Relaxed structures: In2NP

Shear strain was applied to In2NP between [11-20] and [0001]. The strain is the decrease of the right angle between them, in hundredths of a radian. Indices refer to the conventional cell of the ordered crystal (P3m1). Only the atoms relaxed in the strained cells.

In2NP (P3m1), +0.75% shear strain between [11-20] and [0001], relaxed in PBEsol (VASP):
4
Lattice="1.9091 0.0072 3.3067 1.9091 0.0072 -3.3067 0.0239 6.3775 0" pbc="T T T"
In 0.016 3.446 0
N 3.835 5.624 0
P 1.927 2.366 1.102
In 1.924 6.194 1.102

In2NP (P3m1), +1.5% shear strain between [11-20] and [0001], relaxed in PBEsol (VASP):
4
Lattice="1.9091 0.0143 3.3067 1.9091 0.0143 -3.3067 0.0478 6.3775 0" pbc="T T T"
In 0.032 3.446 0
N 3.852 5.639 0
P 1.946 2.373 1.102
In 1.939 6.201 1.102

In2NP (P3m1), +2.25% shear strain between [11-20] and [0001], relaxed in PBEsol (VASP):
4
Lattice="1.9091 0.0215 3.3067 1.9091 0.0215 -3.3067 0.0717 6.3775 0" pbc="T T T"
In 0.048 3.446 0
N 3.869 5.653 0
P 1.964 2.38 1.103
In 1.954 6.209 1.102
